Relaxed structures from a DFT study of interstitial Si in BN (F-43m)

They can include metastable forms and reference structures, such as a clean host or a free molecule. Learned potentials proposed many of the starting structures, and made any amorphous part.

A periodic cell (B64N64Si, charge +3, net moment 1 μB), relaxed in DD-RSH-CAM:
129
Lattice="-7.2194 0 7.2194 0 7.2194 7.2194 -7.2194 7.2194 0" pbc="T T T"
B -3.636 1.836 1.845
B -5.392 3.605 1.816
B -7.164 5.343 1.876
B -9.018 7.238 2.029
N -2.693 2.705 2.703
N -4.494 4.513 2.705
N -6.301 6.316 2.706
N -8.092 8.138 2.733
B -5.396 1.817 3.606
B -7.192 3.61 3.61
B -3.601 3.612 3.609
B -9.001 5.401 3.643
B -5.392 5.404 3.615
B -10.823 7.228 3.634
B -7.191 7.214 3.638
B -9.019 9.042 3.636
N -4.493 2.711 4.508
N -6.296 4.515 4.509
N -2.692 4.515 4.513
N -8.103 6.317 4.515
N -4.494 6.316 4.514
N -9.912 8.126 4.514
N -6.302 8.122 4.508
N -8.108 9.928 4.508
B -7.177 1.867 5.354
B -9.002 3.629 5.404
B -5.396 3.614 5.404
B -10.802 5.416 5.417
B -7.205 5.415 5.416
B -3.634 5.377 5.385
B -12.57 7.226 5.366
B -9.008 7.221 5.423
B -5.425 7.213 5.399
B -10.811 9.027 5.412
B -7.21 9.02 5.417
B -9.018 10.802 5.397
N -6.291 2.719 6.308
N -8.104 4.516 6.311
N -4.496 4.515 6.316
N -9.91 6.318 6.315
N -6.308 6.317 6.31
N -2.654 6.354 6.282
N -11.713 8.125 6.312
N -8.107 8.122 6.315
N -4.529 8.139 6.298
N -9.912 9.923 6.31
N -6.302 9.927 6.314
N -8.091 11.702 6.298
Si -7.131 0.043 7.174
B -9.003 1.911 7.179
B -10.809 3.619 7.219
B -7.197 3.628 7.212
B -12.571 5.378 7.22
B -9.007 5.419 7.219
B -5.434 5.402 7.211
B -10.803 7.221 7.218
B -7.213 7.219 7.219
B -3.824 7.237 7.207
B -9.008 9.016 7.218
B -5.426 9.04 7.226
B -12.571 9.072 7.213
B -10.822 10.805 7.211
B -7.19 10.799 7.225
B -9.013 12.407 7.203
B -2.206 6.845 7.588
N -8.099 2.722 8.115
N -9.911 4.514 8.119
N -6.305 4.513 8.117
N -11.713 6.317 8.119
N -8.108 6.318 8.118
N -4.545 6.315 8.122
N -9.909 8.122 8.118
N -6.308 8.126 8.12
N -2.655 8.154 8.084
N -11.702 9.94 8.118
N -8.103 9.921 8.12
N -4.494 9.923 8.12
N -9.918 11.688 8.122
N -6.301 11.731 8.12
N -13.442 8.205 8.194
N -8.149 13.506 8.15
B -9.013 3.625 9.023
B -10.806 5.414 9.025
B -7.212 5.418 9.02
B -9.007 7.22 9.019
B -5.434 7.229 9.037
B -10.803 9.021 9.022
B -7.204 9.023 9.025
B -12.616 10.84 9.021
B -9 10.795 9.038
B -10.82 12.634 9.024
B -12.572 7.218 9.059
B -14.412 9.077 9.054
N -8.111 4.513 9.923
N -9.91 6.317 9.923
N -6.306 6.319 9.924
N -11.702 8.12 9.937
N -8.104 8.125 9.921
N -4.496 8.121 9.922
N -13.519 9.944 9.935
N -9.908 9.925 9.923
N -6.296 9.929 9.922
N -11.71 11.739 9.916
N -8.106 11.723 9.933
N -9.919 13.535 9.967
B -9.012 5.415 10.814
B -10.808 7.219 10.82
B -7.197 7.227 10.81
B -12.614 9.027 10.832
B -9.002 9.035 10.81
B -14.425 10.834 10.824
B -10.808 10.832 10.825
B -12.616 12.637 10.818
N -8.098 6.322 11.715
N -9.917 8.135 11.705
N -6.291 8.129 11.718
N -11.714 9.93 11.725
N -8.099 9.949 11.708
N -13.518 11.721 11.712
N -9.908 11.733 11.729
N -11.702 13.537 11.716
B -9.002 7.26 12.527
B -10.813 9.042 12.616
B -12.613 10.825 12.63
B -14.411 12.603 12.58
N -8.149 8.217 13.44
N -13.44 13.46 13.45
N -9.918 9.95 13.521
N -11.702 11.719 13.534

A periodic cell (B64N64Si, charge +2), relaxed in DD-RSH-CAM:
129
Lattice="-7.2194 0 7.2194 0 7.2194 7.2194 -7.2194 7.2194 0" pbc="T T T"
B -1.82 1.872 0.141
B -7.132 7.185 0.141
B -3.601 1.825 1.834
B -5.388 3.617 1.796
B -7.18 5.404 1.835
B -9.001 7.223 1.853
N -2.689 2.722 2.718
N -4.489 4.516 2.698
N -6.283 6.316 2.718
N -8.094 8.13 2.722
B -5.365 1.818 3.576
B -7.187 3.64 3.576
B -3.588 3.622 3.607
B -8.999 5.42 3.618
B -5.383 5.416 3.607
B -10.804 7.225 3.618
B -7.189 7.222 3.621
B -9.002 9.035 3.62
N -4.492 2.716 4.511
N -6.289 4.513 4.511
N -2.673 4.534 4.502
N -8.096 6.319 4.512
N -4.471 6.332 4.502
N -9.905 8.128 4.512
N -6.286 8.127 4.51
N -8.097 9.938 4.51
Si -7.208 1.797 5.44
B -9.037 3.641 5.414
B -5.356 3.649 5.414
B -10.808 5.416 5.413
B -7.194 5.423 5.411
B -3.581 5.424 5.419
B -12.584 7.187 5.414
B -8.999 7.225 5.412
B -5.385 7.225 5.409
B -10.801 9.03 5.411
B -7.193 9.03 5.41
B -8.999 10.839 5.409
B -1.788 7.217 6.126
N -8.1 4.511 6.309
N -4.472 4.533 6.313
N -9.906 6.319 6.307
N -6.286 6.322 6.306
N -11.713 8.124 6.309
N -8.096 8.128 6.305
N -4.47 8.118 6.31
N -9.903 9.938 6.306
N -6.29 9.935 6.305
N -8.106 11.754 6.311
N -6.228 2.777 6.385
N -2.743 6.26 6.517
B -10.818 3.612 7.216
B -12.612 5.407 7.216
B -9.008 5.419 7.207
B -5.391 5.429 7.218
B -10.805 7.216 7.207
B -7.192 7.227 7.201
B -8.997 9.032 7.201
B -5.388 9.037 7.209
B -10.795 10.833 7.218
B -7.187 10.836 7.21
B -7.2 3.655 7.256
B -3.645 7.234 7.31
B -12.57 9.024 7.257
B -8.989 12.579 7.31
N -9.909 4.508 8.102
N -6.288 4.526 8.119
N -11.716 6.315 8.102
N -8.097 6.318 8.096
N -4.51 6.322 8.148
N -9.907 8.128 8.096
N -6.284 8.13 8.1
N -11.699 9.936 8.119
N -8.094 9.94 8.1
N -4.49 9.932 8.119
N -9.901 11.714 8.148
N -6.292 11.734 8.119
N -8.099 2.744 8.161
N -13.48 8.125 8.162
N -2.709 8.142 8.183
N -8.082 13.514 8.184
B -9.009 3.62 9.028
B -10.819 5.405 8.989
B -7.193 5.414 8.995
B -12.604 7.216 9.028
B -9.006 7.218 8.97
B -5.39 7.227 9.012
B -10.811 9.032 8.994
B -7.184 9.04 8.981
B -12.608 10.835 9.027
B -8.997 10.834 9.012
B -10.808 12.635 9.043
B -14.408 9.035 9.056
N -8.099 4.492 9.885
N -9.919 6.306 9.863
N -6.268 6.308 9.871
N -11.732 8.125 9.885
N -8.088 8.137 9.861
N -4.489 8.13 9.926
N -13.509 9.935 9.93
N -6.293 9.931 9.917
N -9.916 9.956 9.871
N -11.711 11.733 9.927
N -8.094 11.735 9.927
N -9.906 13.538 9.94
B -9.009 5.358 10.723
B -10.866 7.215 10.722
B -7.149 7.19 10.69
B -9.034 9.076 10.69
B -12.615 9.026 10.823
B -14.418 10.829 10.823
B -10.811 10.839 10.819
B -12.605 12.632 10.82
N -8.043 6.252 11.504
N -9.974 8.183 11.503
N -6.255 8.045 11.658
N -11.706 9.929 11.72
N -8.179 9.969 11.659
N -13.515 11.738 11.721
N -9.914 11.739 11.73
N -11.705 13.529 11.73
B -9.019 7.209 11.907
B -10.813 9.028 12.611
B -12.611 10.832 12.627
B -14.416 12.63 12.612
N -9.893 9.911 13.533
N -11.712 11.731 13.527
N -13.532 13.549 13.534
N -8.083 8.14 13.855

A periodic cell (B64N64Si, charge +1, net moment 1 μB), relaxed in DD-RSH-CAM:
129
Lattice="-7.2194 0 7.2194 0 7.2194 7.2194 -7.2194 7.2194 0" pbc="T T T"
B -1.813 0.077 1.764
N -2.706 2.713 2.693
N -4.514 4.511 2.692
N -6.301 6.345 2.728
N -8.125 8.137 2.697
B -5.399 1.803 3.597
B -1.806 1.814 3.601
B -3.605 3.611 3.598
B -5.404 5.408 3.616
B -7.231 7.234 3.619
B -3.614 7.208 3.604
B -5.429 9.013 3.609
B -7.207 3.569 3.66
N -4.502 2.711 4.499
N -6.31 4.508 4.512
N -2.704 4.519 4.496
N -8.129 6.312 4.509
N -4.513 6.306 4.507
N -9.92 8.12 4.494
N -6.329 8.116 4.509
N -8.126 9.927 4.5
B -5.386 0.014 5.383
B -7.204 1.826 5.389
B -3.602 1.804 5.398
B -5.402 3.611 5.41
B -1.803 3.623 5.381
B -7.219 5.41 5.416
B -3.595 5.421 5.404
B -9.029 7.219 5.411
B -5.418 7.211 5.411
B -7.228 9.015 5.403
B -3.616 9.019 5.411
N -2.705 6.402 6.222
N -8.042 11.752 6.197
N -6.305 2.716 6.301
N -8.123 4.51 6.307
N -4.498 4.506 6.322
N -9.928 6.315 6.306
N -6.315 6.31 6.311
N -11.719 8.128 6.296
N -8.126 8.116 6.309
N -4.52 8.118 6.309
N -9.926 9.93 6.317
N -6.321 9.906 6.293
B -1.584 5.764 6.946
B -7.143 0.144 7.146
B -9.018 1.828 7.194
B -5.413 1.803 7.208
B -7.214 3.612 7.208
B -9.024 5.414 7.211
B -5.41 5.405 7.215
B -10.828 7.219 7.204
B -7.22 7.211 7.213
B -3.603 7.228 7.2
B -9.036 9.003 7.212
B -5.414 9.013 7.21
B -10.919 10.738 7.228
B -7.197 10.804 7.163
B -9.076 11.907 7.874
N -6.252 11.667 8.031
N -8.065 13.828 7.981
N -8.119 2.714 8.106
N -9.927 4.513 8.109
N -6.315 4.507 8.114
N -11.733 6.316 8.106
N -8.121 6.314 8.112
N -4.496 6.297 8.109
N -9.935 8.11 8.116
N -6.312 8.113 8.111
N -2.718 8.15 8.099
N -13.503 8.162 8.102
N -11.781 9.869 8.12
N -8.137 9.897 8.122
N -4.506 9.919 8.107
N -10.196 11.441 8.353
Si -7.345 12.6 8.933
B -7.216 1.82 9.012
B -9.022 3.614 9.013
B -5.439 3.592 9.029
B -10.828 5.413 9.011
B -7.216 5.413 9.014
B -12.624 7.233 9.009
B -9.024 7.212 9.016
B -5.404 7.213 9.013
B -10.857 8.978 9.034
B -7.208 9.004 9.024
B -3.609 9.032 9.009
B -5.385 10.802 9.012
B -10.901 12.6 9.075
B -9.08 10.663 9.172
N -8.121 4.514 9.914
N -9.929 6.314 9.913
N -6.309 6.318 9.909
N -11.745 8.101 9.926
N -8.117 8.115 9.916
N -4.499 8.12 9.908
N -13.548 9.921 9.926
N -6.312 9.924 9.916
N -9.907 13.511 9.887
N -9.963 9.826 9.998
N -11.776 11.718 9.963
N -8.201 11.626 10.058
B -7.222 3.613 10.819
B -9.018 5.421 10.811
B -5.42 5.412 10.826
B -7.204 7.225 10.806
B -3.599 7.219 10.809
B -9.028 8.986 10.851
B -10.86 10.804 10.859
B -9.06 12.62 10.874
N -8.107 6.335 11.694
N -9.932 8.123 11.714
N -6.299 8.131 11.706
N -11.75 9.912 11.737
N -8.118 9.912 11.736
N -13.521 11.737 11.705
N -9.95 11.723 11.742
N -11.717 13.539 11.707
B -7.169 5.439 12.567
B -9.019 7.271 12.572
B -12.637 10.826 12.621
B -9.027 10.825 12.635
B -10.832 12.634 12.626
N -8.101 8.181 13.478
N -9.931 9.93 13.523
N -11.725 11.732 13.513
N -13.502 13.567 13.498
B -10.826 10.831 14.427
B -12.599 12.646 14.388

A periodic cell (B64N64Si), relaxed in DD-RSH-CAM:
129
Lattice="-7.2194 0 7.2194 0 7.2194 7.2194 -7.2194 7.2194 0" pbc="T T T"
B -1.833 0.164 1.833
B -3.627 1.835 1.808
B -3.613 5.409 1.801
N -2.712 2.722 2.711
N -4.513 4.508 2.702
N -6.332 6.327 2.688
N -8.126 8.172 2.732
B -1.806 1.813 3.616
B -7.22 3.582 3.64
B -3.61 3.617 3.616
B -5.427 5.414 3.592
B -1.806 5.411 3.616
B -7.226 7.216 3.601
B -3.617 7.21 3.598
B -5.421 9.01 3.602
B -7.222 10.821 3.609
N -4.507 2.703 4.507
N -6.311 4.508 4.505
N -2.698 4.512 4.524
N -8.126 6.305 4.503
N -4.516 6.31 4.501
N -9.928 8.105 4.497
N -6.321 8.103 4.497
N -8.123 9.896 4.489
B -7.207 1.839 5.387
B -5.398 3.618 5.409
B -7.216 5.407 5.406
B -3.599 5.427 5.415
B -9.025 7.203 5.406
B -5.421 7.21 5.402
B -10.829 9.001 5.405
B -7.215 8.991 5.4
B -9.016 10.769 5.388
B -5.415 10.807 5.406
B -7.231 12.599 5.421
N -2.764 6.512 6.228
N -8.051 11.536 6.236
N -6.301 2.724 6.302
N -8.12 4.51 6.307
N -4.487 4.512 6.319
N -9.928 6.305 6.307
N -6.311 6.304 6.307
N -11.733 8.108 6.305
N -8.119 8.091 6.304
N -4.536 8.139 6.304
N -9.931 9.88 6.306
N -6.289 9.859 6.292
B -7.168 0.182 7.172
B -5.4 1.814 7.213
B -9.03 1.852 7.202
B -7.21 3.617 7.21
B -9.025 5.408 7.213
B -5.4 5.406 7.211
B -1.826 6.111 7.192
B -10.832 7.205 7.212
B -7.213 7.199 7.214
B -3.661 7.299 7.213
B -9.021 8.975 7.218
B -5.415 9.007 7.211
B -7.18 10.729 7.185
B -10.858 10.753 7.229
B -8.791 11.934 7.516
N -6.203 11.635 8.033
N -8.12 2.724 8.114
N -9.929 4.51 8.115
N -6.309 4.51 8.115
N -11.734 6.307 8.109
N -8.119 6.303 8.116
N -4.488 6.306 8.103
N -9.932 8.092 8.118
N -6.302 8.091 8.118
N -13.497 8.179 8.108
N -2.752 8.2 8.122
N -8.11 9.828 8.131
N -11.753 9.887 8.116
N -4.507 9.917 8.116
N -8.127 14.004 8.07
N -10.028 11.489 8.213
Si -7.457 12.537 8.794
B -7.212 1.834 9.024
B -9.027 3.618 9.026
B -7.215 5.406 9.022
B -12.639 7.218 9.012
B -9.024 7.2 9.024
B -5.402 7.201 9.022
B -10.843 8.986 9.028
B -7.21 8.979 9.027
B -12.634 10.816 9.019
B -5.385 10.803 9.015
B -10.82 12.578 9.011
B -9.064 10.713 9.075
N -8.121 4.511 9.927
N -9.929 6.305 9.924
N -6.31 6.303 9.922
N -11.744 8.1 9.919
N -8.117 8.094 9.931
N -4.508 8.116 9.919
N -13.535 9.93 9.925
N -6.313 9.913 9.922
N -11.736 11.715 9.928
N -9.903 13.525 9.889
N -9.948 9.848 9.96
N -8.201 11.625 10.048
B -7.212 7.205 10.829
B -3.608 7.207 10.815
B -9.028 9.005 10.827
B -5.409 9.017 10.825
B -10.837 10.803 10.83
B -12.633 12.617 10.826
B -9.045 12.61 10.857
N -8.127 6.316 11.738
N -9.934 8.142 11.698
N -6.312 8.119 11.722
N -11.74 9.916 11.721
N -8.118 9.916 11.73
N -13.536 11.721 11.727
N -9.947 11.723 11.735
N -11.731 13.526 11.718
B -5.415 7.212 12.622
B -9.023 7.309 12.567
B -10.838 9.033 12.62
B -9.026 10.829 12.626
B -10.832 12.623 12.625
N -8.108 8.208 13.476
N -9.935 9.94 13.521
N -11.724 11.726 13.51
N -13.553 13.539 13.539
B -10.833 10.831 14.431
B -12.604 12.618 14.41

A periodic cell (B64N64Si, charge -2), relaxed in DD-RSH-CAM:
129
Lattice="-7.2194 0 7.2194 0 7.2194 7.2194 -7.2194 7.2194 0" pbc="T T T"
Si -0.293 0.175 0.187
B -0.302 1.516 1.52
B -5.419 3.629 1.803
B -7.237 5.391 1.856
B -9.075 7.208 1.872
N -2.713 2.709 2.707
N -4.511 4.519 2.714
N -6.314 6.33 2.719
N -8.17 8.094 2.757
B -5.417 1.806 3.626
B -7.224 3.62 3.621
B -3.617 3.611 3.611
B -9.032 5.419 3.629
B -5.413 5.427 3.617
B -10.824 7.216 3.615
B -7.224 7.239 3.619
B -9.015 9.022 3.62
N -4.51 2.717 4.516
N -6.313 4.522 4.52
N -2.727 4.508 4.507
N -8.119 6.322 4.524
N -4.511 6.327 4.518
N -9.919 8.132 4.517
N -6.316 8.133 4.517
N -8.121 9.916 4.505
B -0.213 5.202 5.216
B -7.231 1.853 5.39
B -9.03 3.626 5.422
B -5.412 3.617 5.427
B -10.818 5.422 5.422
B -7.221 5.421 5.423
B -3.61 5.42 5.422
B -9.02 7.23 5.421
B -5.418 7.234 5.416
B -12.445 7.284 5.437
B -7.218 9.032 5.41
B -10.786 9.058 5.425
B -9.053 10.789 5.413
N -6.31 2.72 6.328
N -8.118 4.524 6.323
N -4.511 4.519 6.327
N -9.91 6.329 6.328
N -6.318 6.324 6.324
N -2.707 6.328 6.328
N -8.115 8.13 6.325
N -4.522 8.134 6.317
N -11.613 8.214 6.32
N -9.924 9.929 6.321
N -6.318 9.935 6.321
N -8.215 11.63 6.308
N -12.932 6.487 6.468
B -9.065 1.862 7.215
B -10.824 3.615 7.217
B -7.221 3.617 7.24
B -9.019 5.42 7.231
B -5.417 5.415 7.236
B -10.781 7.249 7.248
B -7.216 7.227 7.23
B -3.629 7.229 7.231
B -12.573 9.046 7.248
B -9.013 9.038 7.23
B -5.418 9.037 7.225
B -10.832 10.831 7.241
B -7.227 10.837 7.208
B -9.054 12.589 7.248
B -12.452 5.444 7.277
N -8.165 2.757 8.094
N -9.919 4.518 8.132
N -6.315 4.517 8.132
N -8.115 6.325 8.13
N -4.521 6.318 8.133
N -9.893 8.143 8.143
N -6.318 8.132 8.131
N -2.763 8.127 8.13
N -8.114 9.937 8.135
N -4.522 9.942 8.127
N -11.706 9.953 8.138
N -9.955 11.713 8.14
N -6.315 11.767 8.111
N -11.618 6.321 8.211
N -13.367 8.178 8.178
N -8.276 13.379 8.324
B -9.014 3.618 9.024
B -7.216 5.408 9.034
B -12.576 7.247 9.05
B -9.012 7.229 9.04
B -5.417 7.223 9.039
B -10.822 9.041 9.043
B -7.218 9.037 9.038
B -3.629 9.029 9.03
B -9.027 10.832 9.044
B -10.789 5.425 9.058
B -12.64 10.818 9.071
B -10.844 12.631 9.054
N -8.12 4.507 9.916
N -9.922 6.321 9.93
N -6.317 6.321 9.936
N -8.113 8.135 9.938
N -4.521 8.129 9.939
N -9.924 9.939 9.94
N -6.315 9.938 9.934
N -11.724 11.749 9.945
N -11.706 8.138 9.954
N -13.463 9.978 9.978
N -8.117 11.714 9.964
N -9.968 13.53 9.963
B -9.049 5.412 10.794
B -10.831 7.239 10.833
B -7.222 7.209 10.84
B -9.026 9.042 10.836
B -12.641 9.069 10.82
B -14.389 10.788 10.79
B -10.834 10.844 10.848
B -12.636 12.638 10.85
N -8.207 6.309 11.637
N -9.954 8.137 11.715
N -8.116 9.964 11.714
N -13.546 11.696 11.697
N -9.918 11.743 11.744
N -11.686 13.551 11.709
N -6.308 8.119 11.758
N -11.724 9.942 11.752
B -9.049 7.245 12.592
B -10.842 9.05 12.635
B -12.637 10.849 12.64
N -8.26 8.315 13.378
B -14.199 13.404 13.427
N -9.965 9.961 13.532
N -11.689 11.713 13.551

A periodic cell (B64N64Si, charge -1, net moment 1 μB), relaxed in DD-RSH-CAM:
129
Lattice="-7.2194 0 7.2194 0 7.2194 7.2194 -7.2194 7.2194 0" pbc="T T T"
B -3.625 1.823 1.806
B -5.432 3.62 1.831
B -3.602 5.433 1.831
B -7.216 9.043 1.84
B -7.245 5.398 1.871
B -9.083 7.222 1.889
B -5.382 7.233 1.857
N -2.716 2.717 2.703
N -4.519 4.525 2.718
N -6.319 6.328 2.736
N -8.132 8.132 2.728
B -3.613 0.007 3.607
B -5.42 1.825 3.606
B -1.809 1.81 3.614
B -7.227 3.614 3.628
B -3.625 3.623 3.606
B -9.038 5.418 3.632
B -5.418 5.423 3.625
B -7.225 7.228 3.629
B -3.608 7.23 3.624
B -5.414 9.035 3.625
N -4.51 2.729 4.51
N -6.321 4.521 4.527
N -2.731 4.511 4.501
N -8.13 6.326 4.527
N -4.514 6.325 4.524
N -9.921 8.138 4.509
N -6.32 8.132 4.523
N -8.136 9.915 4.499
B -0.195 5.184 5.194
B -5.217 0.143 5.347
B -7.21 1.831 5.401
B -3.566 1.861 5.421
B -9.03 3.62 5.423
B -5.412 3.619 5.421
B -1.852 3.573 5.416
B -10.831 5.435 5.414
B -7.224 5.425 5.427
B -3.61 5.417 5.42
B -9.029 7.238 5.424
B -5.417 7.229 5.424
B -1.81 7.205 5.397
B -7.228 9.039 5.419
B -3.619 9.032 5.42
N -6.312 2.717 6.327
N -8.127 4.521 6.324
N -4.513 4.52 6.325
N -9.926 6.335 6.324
N -6.319 6.326 6.325
N -2.707 6.32 6.324
N -8.124 8.136 6.326
N -4.518 8.131 6.324
N -11.612 8.252 6.308
N -9.931 9.935 6.322
N -6.328 9.944 6.32
N -8.246 11.615 6.302
B -6.765 12.986 6.345
N -12.973 6.693 6.41
B -9.054 1.836 7.218
B -10.841 3.628 7.216
B -7.222 3.616 7.227
B -9.032 5.427 7.228
B -5.415 5.421 7.228
B -12.531 5.466 7.21
B -7.224 7.232 7.228
B -3.611 7.227 7.228
B -10.805 7.259 7.237
B -9.024 9.041 7.234
B -5.424 9.044 7.224
B -12.59 9.059 7.229
B -10.826 10.838 7.234
B -7.242 10.84 7.222
B -9.033 12.617 7.23
Si -7.228 14.374 7.235
N -8.126 2.709 8.121
N -9.934 4.522 8.122
N -6.318 4.517 8.125
N -8.124 6.328 8.127
N -4.516 6.324 8.127
N -9.911 8.142 8.143
N -6.323 8.133 8.126
N -2.723 8.135 8.134
N -11.721 9.95 8.139
N -8.128 9.931 8.14
N -4.527 9.945 8.124
N -9.945 11.73 8.14
N -11.674 6.339 8.201
N -13.487 8.199 8.224
N -6.341 11.719 8.192
N -8.259 13.506 8.318
B -9.035 3.615 9.016
B -7.228 5.416 9.027
B -9.024 7.23 9.04
B -5.42 7.23 9.029
B -10.823 9.037 9.045
B -7.226 9.033 9.038
B -12.634 10.834 9.035
B -9.032 10.833 9.043
B -10.839 12.636 9.041
N -8.139 4.505 9.903
N -9.935 6.324 9.928
N -6.322 6.322 9.921
N -8.12 8.129 9.938
N -4.519 8.137 9.923
N -13.542 9.92 9.922
N -9.93 9.934 9.943
N -6.325 9.93 9.941
N -11.736 11.736 9.93
N -11.719 8.137 9.959
N -8.136 11.722 9.969
N -9.964 13.545 9.967
B -7.222 3.579 10.786
B -9.055 5.421 10.798
B -5.431 5.414 10.823
B -7.221 7.208 10.837
B -9.026 9.029 10.839
B -10.836 10.838 10.843
N -13.555 11.656 11.624
N -8.183 6.301 11.655
N -9.934 8.127 11.735
N -6.302 8.144 11.72
N -11.736 9.935 11.741
N -8.123 9.94 11.735
N -9.93 11.74 11.744
N -11.7 13.553 11.691
B -12.661 10.856 12.63
N -8.182 8.208 13.477
N -9.944 9.946 13.54
N -11.714 11.742 13.524

A periodic cell (B64N64Si, charge +3, net moment 1 μB), relaxed in r2SCAN with forces of up to 0.13 eV/Å left:
129
Lattice="-7.2194 0 7.2194 0 7.2194 7.2194 -7.2194 7.2194 0" pbc="T T T"
Si -7.131 7.172 0.045
B -3.634 1.842 1.838
B -5.395 3.603 1.819
B -7.175 5.352 1.869
B -9.001 7.177 1.914
B -7.194 9.053 1.858
N -2.692 2.704 2.705
N -4.492 4.508 2.711
N -6.29 6.308 2.72
N -8.098 8.116 2.721
B -5.392 1.813 3.607
B -7.192 3.608 3.612
B -3.6 3.606 3.614
B -9.002 5.402 3.63
B -5.395 5.402 3.617
B -10.809 7.218 3.62
B -7.196 7.211 3.63
B -9.013 9.022 3.627
N -4.494 2.705 4.513
N -6.296 4.509 4.515
N -2.692 4.513 4.514
N -8.104 6.312 4.515
N -4.494 6.317 4.515
N -9.91 8.12 4.513
N -6.305 8.119 4.511
N -8.111 9.924 4.512
B -7.165 1.874 5.346
B -9.002 3.643 5.402
B -5.392 3.613 5.407
B -10.803 5.416 5.416
B -7.205 5.415 5.416
B -3.633 5.383 5.379
B -12.572 7.219 5.38
B -9.007 7.218 5.42
B -5.433 7.21 5.402
B -10.806 9.023 5.415
B -7.212 9.019 5.419
B -9.012 10.812 5.416
N -6.302 2.706 6.316
N -8.104 4.516 6.316
N -4.494 4.515 6.316
N -9.91 6.316 6.317
N -6.308 6.312 6.315
N -11.714 8.119 6.317
N -8.107 8.12 6.317
N -4.543 8.126 6.311
N -9.91 9.923 6.316
N -6.305 9.925 6.317
N -8.097 11.715 6.32
N -2.654 6.276 6.354
B -2.209 7.593 6.84
B -9.021 2.027 7.236
B -10.824 3.633 7.229
B -7.191 3.637 7.215
B -12.57 5.365 7.229
B -9.009 5.422 7.222
B -5.424 5.399 7.214
B -10.803 7.217 7.222
B -7.213 7.219 7.22
B -3.82 7.21 7.233
B -9.007 9.018 7.221
B -5.433 9.037 7.229
B -12.573 9.058 7.219
B -10.809 10.819 7.22
B -7.196 10.809 7.228
B -9.001 12.525 7.261
N -8.094 2.734 8.136
N -9.913 4.515 8.125
N -6.302 4.51 8.121
N -11.713 6.312 8.124
N -8.107 6.316 8.121
N -4.527 6.301 8.136
N -9.91 8.12 8.121
N -6.308 8.122 8.125
N -11.703 9.938 8.12
N -8.104 9.922 8.124
N -4.495 9.922 8.12
N -9.917 11.706 8.134
N -6.29 11.717 8.129
N -2.655 8.084 8.16
N -13.443 8.193 8.205
N -8.145 13.44 8.217
B -9.019 3.635 9.043
B -10.811 5.41 9.028
B -7.209 5.417 9.021
B -9.009 7.217 9.016
B -5.425 7.226 9.04
B -10.804 9.022 9.022
B -7.204 9.024 9.024
B -12.614 10.832 9.028
B -9.002 10.809 9.037
B -10.812 12.617 9.041
B -12.57 7.21 9.073
N -8.108 4.51 9.927
N -9.912 6.311 9.922
N -6.302 6.316 9.926
N -11.703 8.119 9.938
N -8.104 8.121 9.92
N -4.494 8.121 9.923
N -13.519 9.937 9.941
N -9.909 9.924 9.924
N -6.296 9.922 9.929
N -11.714 11.728 9.927
N -8.099 11.709 9.948
N -9.918 13.522 9.95
B -9.018 5.396 10.804
B -10.823 7.21 10.806
B -7.19 7.224 10.8
B -12.617 9.021 10.839
B -9.001 9.037 10.795
B -14.425 10.824 10.834
B -10.81 10.826 10.831
B -12.613 12.63 10.825
N -8.092 6.301 11.702
N -9.92 8.125 11.687
N -6.302 8.121 11.73
N -11.712 9.92 11.735
N -8.107 9.933 11.723
N -13.518 11.715 11.719
N -9.909 11.731 11.731
N -11.703 13.535 11.718
B -9.017 7.204 12.409
B -10.824 9.027 12.631
B -12.616 10.818 12.636
B -14.412 12.58 12.604
N -8.142 8.151 13.505
N -9.921 9.968 13.531
N -11.703 11.717 13.535
N -13.441 13.45 13.462
